Crystal record: RbKBi2F8 (C2/m)

RbKBi2F8 was derived from KAsF4 (C2) by replacing 50% of the K by Rb in an ordered pattern, then replacing As by Bi.

The geometry is from r2SCAN (our DFT code, 500 eV cutoff) under symmetry constraints. Single-point runs followed with the hybrid HSE06 (our DFT code) and the hybrid HISS+SOC (our DFT code). Values from PBEsol (our DFT code) follow a separate relaxation.

Computing times, on virtual CPUs of a shared AMD EPYC server
Method | k-points | One run
r2SCAN (our DFT code) | 6×6×4 | 94 s on 1 CPU
PBEsol (our DFT code) | 6×6×4 | 96 s on 1 CPU
r2SCAN+D3(BJ) (our DFT code) | 6×6×4 | 1.8 min on 2 CPUs
HSE06 (our DFT code) | 3×3×2 | 52 s on 1 CPU
HISS+SOC (our DFT code) | 3×3×2 | 4 min on 2 CPUs
HSE06+BSE (VASP) | 5×5×3 | not given
One run is the wall time to compute the 12-atom cell from scratch, at fixed geometry with those k-points, plus any analysis of its bands, orbitals and charges, which differs between methods. The time of a method with +BSE in its name includes its semilocal bands and screening, but not the run whose gap it borrows.

An atom moved by 0.9 Å as the cell relaxed, so its bonds may not be those that it was built with. The cell's proportions changed by 34% as it relaxed. HISS is a doubly range-separated hybrid on PBE, with exact exchange only at middle range.

Monoclinic, C2/m (No. 12), with a = 14.427 Å, b = 4.148 Å, c = 7.195 Å, β = 99.5°
F 4i (0.0932, 0, 0.213), 4i (0.4067, 0, 0.317), 4i (0.2201, 0, 0.576), 4i (0.7130, 0, 0.069)
Rb 2b (0, 1/2, 0)
K 2c (0, 0, 1/2)
Bi 4i (0.2499, 0, 0.252)

K has 8 F at 2.64 to 3.13 Å; Rb has 8 F at 2.79 to 3.03 Å; Bi has 8 F at 2.23 to 2.47 Å.

Band gap (eV): r2SCAN gives 5.24, HSE06 gives 6.13, PBEsol gives 4.66, HISS+SOC gives 5.98
Formation energy (eV/atom): r2SCAN gives −2.751, PBEsol gives −2.577
Volume per atom (Å³): r2SCAN gives 17.69, PBEsol gives 17.62
Mean static permittivity: PBEsol gives 34.6
Bulk modulus (GPa): PBEsol gives 47
Long-wavelength refractive index: r2SCAN gives 1.60, PBEsol gives 1.65

In r2SCAN the valence edge is mainly F p and Bi s; the conduction edge is mainly Bi p. BEEF-vdW in the program VASP disagrees on the volume per atom, giving 19.01 Å³. Excitons were added by the Bethe-Salpeter equation (HSE06+BSE, in VASP), on PBEsol bands moved rigidly to the gap of HSE06. In tests, such excitons' binding energies lay up to 35% above those of published calculations. The ions are held still. In a polar crystal their screening weakens the real binding, at times severalfold if it is well under 1 eV. The equation's k-mesh and limited bands can put its refractive index 5% off, or 10% near the absorption edge. HSE06's gap is often 1 to 3 eV too narrow in a wide-gap crystal, and about 1 eV in a thin film, which puts the excitons too low by as much, and an index up to 15% too high. In HSE06+BSE, the lowest direct exciton's binding energy is 1.52 eV, the lowest bright exciton's energy is 4.63 eV and the mean refractive index at 589 nm is 1.78. The binding energy counts from the smallest direct gap, and that exciton is dark or weak.

At 0 K, r2SCAN finds no imaginary vibration at the zone centre.